Relaxed structures: YRh4Ga6

In YRh4Ga6, one Rh atom in 12 (10-fold site) was replaced by Fe, Co or Au. All runs used one cell of 33 atoms, in which the atoms and the lattice relaxed.

YRh4Ga6 (P-6m2), relaxed in r2SCAN:
{"group": "P-6m2", "cell": {"a": 7.322, "c": 3.819}, "sites": [["Ga", "3j", 0.5333, 0.0666, 0], ["Ga", "3k", 0.1935, 0.3871, 0.5], ["Rh", "1c", "1/3", "2/3", 0], ["Rh", "3k", 0.405, 0.2025, 0.5], ["Y", "1a", 0, 0, 0]]}

YRh4Ga6 (P-6m2), relaxed in PBEsol:
{"group": "P-6m2", "cell": {"a": 7.296, "c": 3.794}, "sites": [["Ga", "3j", 0.5332, 0.0664, 0], ["Ga", "3k", 0.1931, 0.3861, 0.5], ["Rh", "1c", "1/3", "2/3", 0], ["Rh", "3k", 0.4052, 0.2026, 0.5], ["Y", "1a", 0, 0, 0]]}

YRh4Ga6 (P-6m2), relaxed in HSE06:
{"group": "P-6m2", "cell": {"a": 7.355, "c": 3.781}, "sites": [["Ga", "3j", 0.5335, 0.0671, 0], ["Ga", "3k", 0.1931, 0.3861, 0.5], ["Rh", "1c", "1/3", "2/3", 0], ["Rh", "3k", 0.405, 0.2025, 0.5], ["Y", "1a", 0, 0, 0]]}

Fe substituting for Rh (10-fold site) in YRh4Ga6 (P-6m2), 1 in 12, relaxed in r2SCAN:
33
Lattice="7.2964 0.0129 3.8089 -3.6371 6.3253 3.8089 -3.659 -6.3376 3.8083" pbc="T T T"
Ga -1.488 -3.39 3.813
Y 0.011 -0.006 3.809
Ga 3.723 0.436 3.786
Ga -2.167 2.976 3.814
Rh -1.42 -5.053 5.731
Fe 1.382 -5.023 5.713
Ga 3.569 -3.935 5.691
Rh 0.007 -2.581 5.695
Ga -5.184 -1.232 5.713
Ga -2.134 -1.249 5.675
Ga 2.116 -1.219 5.698
Ga 5.165 -1.232 5.728
Rh -5.081 1.271 5.715
Rh -2.206 1.269 5.681
Rh 2.226 1.288 5.694
Rh 5.094 1.289 5.745
Ga 0.012 2.469 5.698
Rh -3.639 3.754 5.732
Rh 3.656 3.778 5.712
Ga -1.523 5.102 5.729
Ga 1.556 5.202 5.736
Ga -3.644 -3.865 5.75
Y 3.613 -6.278 7.627
Ga -1.467 -3.354 7.613
Ga 1.44 -3.447 7.589
Rh -3.641 -2.065 7.635
Rh 3.606 -2.139 7.6
Y -0.053 -0.002 7.607
Ga 3.635 0.402 7.612
Ga -3.591 0.464 7.646
Ga -2.153 2.884 7.641
Ga 2.203 2.954 7.618
Rh 0.018 4.216 7.618

Fe substituting for Rh (10-fold site) in YRh4Ga6 (P-6m2), 1 in 12, relaxed in PBEsol:
33
Lattice="7.2758 0.0117 3.7798 -3.6278 6.3069 3.7798 -3.6475 -6.3177 3.7787" pbc="T T T"
Y -3.659 -6.273 3.794
Ga -1.49 -3.383 3.782
Y 0.008 -0.004 3.779
Ga 3.714 0.433 3.759
Ga -2.161 2.975 3.787
Ga 3.558 -3.936 5.644
Rh 0.005 -2.575 5.646
Ga -2.124 -1.242 5.63
Ga 2.103 -1.213 5.648
Rh -2.203 1.265 5.634
Rh 2.221 1.285 5.647
Rh -1.415 -5.034 5.692
Fe 1.378 -5.007 5.669
Ga -3.634 -3.857 5.707
Ga -5.17 -1.226 5.669
Ga 5.159 -1.223 5.683
Rh -5.068 1.267 5.669
Rh 5.079 1.288 5.704
Ga 0.011 2.451 5.656
Rh -3.63 3.742 5.692
Rh 3.645 3.768 5.67
Ga -1.526 5.093 5.691
Ga 1.56 5.194 5.695
Ga 1.434 -3.433 7.531
Rh 3.594 -2.136 7.535
Y -0.044 -0.011 7.544
Ga -1.462 -3.335 7.556
Rh -3.628 -2.055 7.582
Ga 3.619 0.397 7.552
Ga -3.585 0.464 7.586
Ga -2.145 2.875 7.579
Ga 2.198 2.944 7.559
Rh 0.019 4.202 7.559

Fe substituting for Rh (10-fold site) in YRh4Ga6 (P-6m2), 1 in 12, relaxed in HSE06 (doubtful: a missing or small moment may come from starting with too little spin, or none):
33
Lattice="7.3541 0.0156 3.7456 -3.6635 6.3766 3.7456 -3.6916 -6.3941 3.7476" pbc="T T T"
Ga -1.483 -3.425 3.703
Rh 3.661 -2.114 3.746
Y -0.072 0.041 3.746
Ga -3.525 0.44 3.732
Ga 3.662 0.445 3.685
Ga 1.445 -3.395 3.807
Ga -2.145 2.832 3.761
Ga 2.224 2.996 3.789
Rh -0.01 4.23 3.829
Rh 5.152 1.298 5.48
Rh -1.482 -5.071 5.626
Fe 1.392 -5.067 5.62
Ga 3.645 -3.95 5.582
Ga -3.691 -3.862 5.603
Rh -0.042 -2.577 5.614
Ga -5.186 -1.269 5.62
Ga -2.194 -1.268 5.637
Ga 2.086 -1.212 5.593
Ga 5.243 -1.221 5.567
Rh -5.09 1.25 5.582
Rh -3.649 3.785 5.587
Ga -1.571 5.175 5.645
Rh 2.251 1.282 5.651
Ga 0.015 2.445 5.671
Rh 3.725 3.798 5.656
Ga 1.58 5.194 5.656
Rh -2.213 1.265 5.758
Ga 1.472 -3.373 7.42
Rh 3.685 -2.092 7.409
Y 3.659 -6.314 7.466
Y -0.058 -0.03 7.52
Ga 2.213 2.983 7.492
Ga -3.699 0.393 7.566

Co substituting for Rh (10-fold site) in YRh4Ga6 (P-6m2), 1 in 12, relaxed in r2SCAN:
33
Lattice="7.3012 0.0173 3.7885 -3.6356 6.3317 3.7885 -3.6664 -6.3505 3.7901" pbc="T T T"
Ga 2.154 2.908 3.72
Ga -2.233 3.09 3.73
Y 0.153 -0.089 3.789
Y 7.143 -0.024 3.804
Ga 3.745 0.413 3.777
Ga -1.442 -3.32 3.858
Rh -3.707 -2.159 4.002
Rh -2.181 1.321 5.535
Rh -1.375 -5.113 5.63
Ga -2.002 -1.179 5.641
Ga 0.026 2.545 5.564
Rh 3.593 3.79 5.593
Ga -1.457 5.062 5.594
Ga 1.484 5.194 5.597
Co 1.382 -5.032 5.684
Ga -3.647 -4.028 5.727
Rh 0.074 -2.604 5.738
Ga -5.33 -1.157 5.684
Rh 2.211 1.278 5.652
Rh -3.638 3.777 5.714
Ga 3.545 -3.865 5.769
Ga 2.188 -1.253 5.772
Ga 5.11 -1.279 5.803
Rh 5.066 1.245 5.831
Rh -5.122 1.324 5.773
Rh -3.65 -2.062 7.366
Ga -3.479 0.483 7.537
Ga 1.477 -3.563 7.62
Y -0.044 0.157 7.562
Ga 3.508 0.405 7.637
Ga -2.122 2.881 7.589
Ga 2.198 2.963 7.577
Rh 0.026 4.217 7.577

Co substituting for Rh (10-fold site) in YRh4Ga6 (P-6m2), 1 in 12, relaxed in PBEsol:
33
Lattice="7.274 0.0168 3.7658 -3.6225 6.3078 3.7658 -3.6526 -6.3264 3.7678" pbc="T T T"
Ga -2.221 3.076 3.712
Ga -1.445 -3.315 3.833
Y 0.143 -0.083 3.766
Y 7.127 -0.023 3.784
Ga 3.731 0.413 3.756
Rh -3.693 -2.152 3.958
Rh -2.177 1.314 5.507
Ga 0.023 2.523 5.535
Rh -1.37 -5.091 5.603
Ga -1.998 -1.176 5.607
Rh 2.204 1.275 5.616
Rh 3.582 3.774 5.564
Ga -1.463 5.051 5.569
Ga 1.491 5.177 5.57
Co 1.382 -5.016 5.65
Ga -3.633 -4.009 5.693
Ga 3.536 -3.864 5.729
Rh 0.071 -2.596 5.698
Ga -5.306 -1.155 5.65
Ga 2.167 -1.243 5.729
Rh -5.101 1.317 5.735
Rh -3.625 3.761 5.683
Ga 5.1 -1.266 5.763
Rh 5.047 1.244 5.792
Rh -3.636 -2.054 7.342
Ga -1.505 -3.419 7.468
Y -0.04 0.146 7.515
Ga -3.476 0.477 7.494
Ga -2.115 2.868 7.543
Ga 2.19 2.951 7.532
Rh 0.025 4.201 7.532
Ga 1.47 -3.539 7.572
Ga 3.499 0.401 7.587

Co substituting for Rh (10-fold site) in YRh4Ga6 (P-6m2), 1 in 12, relaxed in HSE06 (doubtful: a missing or small moment may come from starting with too little spin, or none):
33
Lattice="7.3173 0.0087 3.7721 -3.6511 6.3413 3.7721 -3.6677 -6.3527 3.775" pbc="T T T"
Ga 2.154 2.9 3.698
Ga -2.252 3.076 3.708
Ga -1.435 -3.317 3.849
Y 0.161 -0.094 3.773
Y 7.145 -0.046 3.783
Ga 3.738 0.405 3.752
Rh -3.708 -2.146 4.012
Rh -2.185 1.334 5.528
Ga 0.026 2.553 5.532
Rh -1.373 -5.12 5.596
Ga -1.999 -1.169 5.625
Rh 2.212 1.272 5.629
Rh 3.597 3.781 5.562
Ga -1.459 5.065 5.557
Ga 1.478 5.174 5.557
Co 1.387 -5.037 5.661
Ga -3.656 -4.039 5.696
Rh 0.079 -2.605 5.725
Ga -5.348 -1.149 5.661
Rh -3.648 3.788 5.689
Ga 3.574 -3.86 5.761
Ga 2.2 -1.262 5.761
Ga 5.119 -1.292 5.786
Rh 5.068 1.232 5.79
Rh -5.128 1.334 5.757
Rh -3.664 -2.07 7.309
Y -0.04 0.174 7.536
Ga -3.492 0.482 7.508
Ga 2.193 2.966 7.545
Rh 0.021 4.22 7.545
Ga 1.485 -3.562 7.585
Ga 3.527 0.42 7.611
Ga -2.134 2.9 7.566

Au substituting for Rh (10-fold site) in YRh4Ga6 (P-6m2), 1 in 12, relaxed in r2SCAN:
33
Lattice="7.3116 0.0139 3.8626 -3.6437 6.339 3.8626 -3.6647 -6.3474 3.8565" pbc="T T T"
Ga -1.408 -3.387 3.838
Ga 1.427 -3.282 3.787
Rh -3.607 -2.119 3.928
Rh 3.622 -2.089 3.861
Y 0.041 -0.022 3.861
Ga -3.623 0.416 3.869
Ga 3.558 0.409 3.934
Ga -2.17 2.933 3.852
Ga 2.231 2.916 3.884
Rh -3.658 3.788 5.726
Ga -1.499 5.107 5.737
Rh -1.416 -5.07 5.767
Au 1.441 -5.061 5.789
Ga -3.651 -3.941 5.771
Ga 3.712 -3.776 5.816
Rh 0.021 -2.582 5.81
Ga -5.208 -1.223 5.789
Ga -2.075 -1.212 5.806
Ga 2.141 -1.237 5.847
Ga 5.176 -1.195 5.801
Rh -5.102 1.288 5.75
Rh -2.231 1.293 5.802
Rh 5.078 1.303 5.782
Ga -0.019 2.457 5.782
Rh 3.647 3.792 5.834
Ga 1.484 5.016 5.768
Rh 2.204 1.292 5.858
Rh -3.631 -2.161 7.65
Ga -3.734 0.37 7.644
Y 0.009 0.021 7.717
Ga 2.17 2.985 7.723
Y 3.657 6.338 7.729
Ga 1.461 -3.281 7.796

Au substituting for Rh (10-fold site) in YRh4Ga6 (P-6m2), 1 in 12, relaxed in PBEsol:
33
Lattice="7.2851 0.0118 3.8362 -3.6323 6.315 3.8362 -3.6508 -6.3233 3.8323" pbc="T T T"
Ga -1.409 -3.371 3.815
Ga 1.424 -3.274 3.772
Rh 3.616 -2.086 3.835
Y 0.026 -0.014 3.835
Ga -3.609 0.419 3.842
Ga -2.166 2.918 3.828
Y -3.633 6.302 3.84
Rh -3.596 -2.103 3.878
Ga 3.549 0.407 3.898
Ga 2.216 2.908 3.855
Rh -1.415 -5.048 5.729
Ga -3.639 -3.916 5.731
Rh -5.08 1.28 5.718
Rh 5.06 1.299 5.737
Rh -3.646 3.77 5.694
Ga 1.492 5.009 5.735
Ga -1.506 5.092 5.71
Au 1.43 -5.039 5.751
Ga 3.695 -3.782 5.771
Rh 0.015 -2.572 5.773
Ga -5.182 -1.222 5.751
Ga -2.077 -1.212 5.771
Ga 2.123 -1.227 5.796
Ga 5.168 -1.188 5.753
Rh -2.226 1.286 5.769
Rh 2.198 1.286 5.812
Ga -0.019 2.436 5.753
Rh 3.638 3.774 5.788
Rh -3.626 -2.156 7.624
Ga -3.715 0.365 7.603
Ga 1.462 -3.274 7.736
Y 0.012 0.01 7.666
Ga 2.168 2.968 7.671

Au substituting for Rh (10-fold site) in YRh4Ga6 (P-6m2), 1 in 12, relaxed in HSE06:
33
Lattice="7.3508 0.0222 3.8061 -3.6562 6.3771 3.8061 -3.6928 -6.3961 3.8027" pbc="T T T"
Ga 1.461 -3.288 3.733
Ga -2.23 3.033 3.733
Ga -1.364 -3.333 3.845
Rh 3.656 -2.11 3.805
Y 0.138 -0.078 3.805
Ga 2.206 2.849 3.765
Ga -3.74 0.416 3.877
Ga 3.579 0.381 3.876
Rh -3.628 -2.144 4.074
Rh -1.408 -5.152 5.608
Rh -2.221 1.355 5.647
Ga -0.003 2.531 5.599
Ga 1.438 5.046 5.593
Ga -1.458 5.1 5.575
Au 1.437 -5.092 5.706
Ga -3.685 -4.097 5.689
Ga -5.341 -1.179 5.706
Ga -1.986 -1.154 5.723
Rh -3.673 3.823 5.652
Rh 3.609 3.818 5.659
Ga 3.701 -3.744 5.823
Rh 0.066 -2.598 5.805
Ga 2.207 -1.263 5.841
Ga 5.158 -1.239 5.817
Rh -5.157 1.344 5.757
Rh 2.205 1.293 5.764
Rh 5.068 1.27 5.769
Rh -3.649 -2.18 7.339
Ga -3.657 0.366 7.474
Y 0.023 0.154 7.595
Ga 2.188 3.004 7.611
Y 3.574 6.304 7.627
Ga 1.514 -3.388 7.745
